Relaxed structures: WMo2ReS8

A uniaxial stress strained a sheet of WMo2ReS8 along a shortest lattice vector. Positive strain is tensile. The atoms and the rest of the lattice relaxed, so that the only stress is the imposed one.

A sheet of WMo2ReS8, relaxed in r2SCAN (VASP):
12
Lattice="0 -11.0435 0 3.2419 0 0 0 0 16.1832" pbc="T T F"
S 1.621 -4.614 6.545
S 1.621 -10.104 6.561
S 0 -7.387 6.592
S 0 -1.835 6.559
Mo 0 -11.025 8.089
Re 1.621 -8.281 8.089
W 0 -5.514 8.089
Mo 1.621 -2.764 8.089
S 1.621 -10.104 9.618
S 0 -7.387 9.587
S 1.621 -4.614 9.634
S 0 -1.835 9.62

A sheet of WMo2ReS8, relaxed in PBEsol (GPAW):
12
Lattice="0 -10.8444 0 3.153 0 0 0 0 16.1832" pbc="T T F"
S 1.577 -9.926 6.52
S 0 -7.254 6.535
S 1.577 -4.534 6.521
S 0 -1.788 6.543
Mo 0 -10.797 8.089
Re 1.577 -8.154 8.089
W 0 -5.426 8.089
Mo 1.577 -2.722 8.089
S 0 -7.254 9.644
S 0 -1.788 9.636
S 1.577 -9.926 9.659
S 1.577 -4.534 9.658

A sheet of WMo2ReS8, -2% uniaxial strain along a shortest lattice vector, relaxed in r2SCAN (VASP):
12
Lattice="0 -11.1219 0 3.1765 0 0 0 0 16.1832" pbc="T T F"
S 1.588 -4.64 6.536
S 1.588 -10.179 6.553
S 0 -7.427 6.579
S 0 -1.848 6.55
Mo 0 -11.116 8.089
Re 1.588 -8.36 8.089
W 0 -5.544 8.089
Mo 1.588 -2.791 8.089
S 1.588 -10.179 9.626
S 0 -7.427 9.6
S 1.588 -4.64 9.643
S 0 -1.848 9.629

A sheet of WMo2ReS8, -2% uniaxial strain along a shortest lattice vector, relaxed in PBEsol (GPAW):
12
Lattice="0 -10.7992 0 3.09 0 0 0 0 16.1832" pbc="T T F"
S 1.545 -9.875 6.507
S 0 -7.224 6.481
S 1.545 -4.516 6.51
S 0 -1.781 6.517
Mo 0 -10.768 8.089
Re 1.545 -8.098 8.089
W 0 -5.435 8.089
Mo 1.545 -2.701 8.089
S 1.545 -9.875 9.672
S 0 -7.224 9.698
S 1.545 -4.516 9.669
S 0 -1.781 9.661

A sheet of WMo2ReS8, -1% uniaxial strain along a shortest lattice vector, relaxed in r2SCAN (VASP):
12
Lattice="0 -11.0843 0 3.2089 0 0 0 0 16.1832" pbc="T T F"
S 1.604 -4.628 6.541
S 1.604 -10.142 6.557
S 0 -7.409 6.587
S 0 -1.842 6.556
Mo 0 -11.072 8.089
Re 1.604 -8.319 8.089
W 0 -5.531 8.089
Mo 1.604 -2.778 8.089
S 1.604 -10.142 9.621
S 0 -7.409 9.592
S 1.604 -4.628 9.638
S 0 -1.842 9.623

A sheet of WMo2ReS8, -1% uniaxial strain along a shortest lattice vector, relaxed in PBEsol (GPAW):
12
Lattice="0 -10.8082 0 3.1215 0 0 0 0 16.1832" pbc="T T F"
S 1.561 -9.886 6.519
S 0 -7.23 6.496
S 1.561 -4.521 6.518
S 0 -1.785 6.526
Mo 0 -10.777 8.089
Re 1.561 -8.1 8.089
W 0 -5.433 8.089
Mo 1.561 -2.704 8.089
S 1.561 -9.886 9.66
S 0 -7.23 9.683
S 1.561 -4.521 9.661
S 0 -1.785 9.653

A sheet of WMo2ReS8, +1% uniaxial strain along a shortest lattice vector, relaxed in r2SCAN (VASP):
12
Lattice="0 -11.008 0 3.2737 0 0 0 0 16.1832" pbc="T T F"
S 1.637 -4.601 6.549
S 1.637 -10.073 6.565
S 0 -7.366 6.597
S 0 -1.829 6.562
Mo 0 -10.987 8.089
Re 1.637 -8.249 8.089
W 0 -5.496 8.089
Mo 1.637 -2.751 8.089
S 1.637 -10.073 9.614
S 0 -7.366 9.582
S 1.637 -4.601 9.63
S 0 -1.829 9.617

A sheet of WMo2ReS8, +1% uniaxial strain along a shortest lattice vector, relaxed in PBEsol (GPAW):
12
Lattice="0 -10.8696 0 3.1846 0 0 0 0 16.1832" pbc="T T F"
S 1.592 -9.948 6.542
S 1.592 -4.542 6.531
S 0 -1.8 6.549
S 0 -7.272 6.557
Mo 0 -10.837 8.089
Re 1.592 -8.155 8.089
W 0 -5.435 8.089
Mo 1.592 -2.724 8.089
S 1.592 -9.948 9.637
S 0 -7.272 9.622
S 1.592 -4.542 9.648
S 0 -1.8 9.63

A sheet of WMo2ReS8, +2% uniaxial strain along a shortest lattice vector, relaxed in r2SCAN (VASP):
12
Lattice="0 -10.9739 0 3.3062 0 0 0 0 16.1832" pbc="T T F"
S 1.653 -10.043 6.569
S 0 -7.346 6.601
S 1.653 -4.588 6.554
S 0 -1.825 6.565
Mo 0 -10.951 8.089
Re 1.653 -8.219 8.089
W 0 -5.478 8.089
Mo 1.653 -2.738 8.089
S 1.653 -10.043 9.609
S 0 -7.346 9.578
S 1.653 -4.588 9.625
S 0 -1.825 9.614

A sheet of WMo2ReS8, +2% uniaxial strain along a shortest lattice vector, relaxed in PBEsol (GPAW):
12
Lattice="0 -10.8639 0 3.2161 0 0 0 0 16.1832" pbc="T T F"
S 1.608 -9.944 6.549
S 1.608 -4.538 6.537
S 0 -7.273 6.577
S 0 -1.801 6.555
Mo 0 -10.831 8.089
Re 1.608 -8.151 8.089
W 0 -5.424 8.089
Mo 1.608 -2.718 8.089
S 1.608 -9.944 9.629
S 0 -7.273 9.602
S 1.608 -4.538 9.642
S 0 -1.801 9.624

A sheet of WMo2ReS8, +2% uniaxial strain along a shortest lattice vector, other dimensions held, relaxed in r2SCAN (VASP):
12
Lattice="0 -11.0437 0 3.3062 0 0 0 0 16.1832" pbc="T T F"
S 1.653 -10.105 6.574
S 0 -7.391 6.602
S 1.653 -4.617 6.557
S 0 -1.837 6.567
Mo 0 -11.026 8.089
Re 1.653 -8.27 8.089
W 0 -5.515 8.089
Mo 1.653 -2.756 8.089
S 1.653 -10.105 9.605
S 0 -7.391 9.576
S 1.653 -4.617 9.622
S 0 -1.837 9.612

A sheet of WMo2ReS8, +2% uniaxial strain along a shortest lattice vector, other dimensions held, relaxed in PBEsol (GPAW):
12
Lattice="0 -10.847 0 3.2161 0 0 0 0 16.1832" pbc="T T F"
S 1.608 -9.93 6.547
S 1.608 -4.531 6.535
S 0 -7.262 6.576
S 0 -1.797 6.555
Mo 0 -10.812 8.089
Re 1.608 -8.139 8.089
W 0 -5.416 8.089
Mo 1.608 -2.714 8.089
S 1.608 -9.93 9.632
S 0 -7.262 9.603
S 1.608 -4.531 9.644
S 0 -1.797 9.624
